Relaxed structures: HfTiN2

One point defect at a time was put into HfTiN2: N vacancy (site 1 of 4); Ti vacancy (site 2 of 2). The perfect cell has 24 atoms. Its lattice was held, and the atoms relaxed.

A neutral N vacancy (site 1 of 4) in HfTiN2 (P2/m), 24-atom cell, relaxed in PBE (VASP):
23
Lattice="4.411 -0.0001 4.4178 -4.411 0.0001 4.4178 2.2056 -6.6223 0" pbc="T T T"
N 2.205 -6.613 2.209
N 0.001 -4.4 2.209
Ti 2.122 -4.406 2.209
Ti 0.011 -2.215 2.209
N 2.216 -2.232 2.209
Hf -2.187 -0.015 2.209
Hf 2.186 -0.045 2.209
N -2.204 -4.433 4.422
Hf 0.002 -4.418 4.39
N 2.207 -4.433 4.414
Hf 4.412 -4.418 4.445
Hf -2.205 -2.217 4.414
N 0 -2.189 4.427
Hf 2.206 -2.217 4.421
N 4.411 -2.189 4.409
N -2.207 -0.009 4.418
N 2.204 -0.009 4.418
Ti 2.201 -6.616 4.455
N 2.203 -6.608 6.627
Ti 2.288 -4.435 6.627
N 2.201 -2.248 6.627
Ti -0.007 -2.081 6.627
Ti 2.201 -6.616 8.798
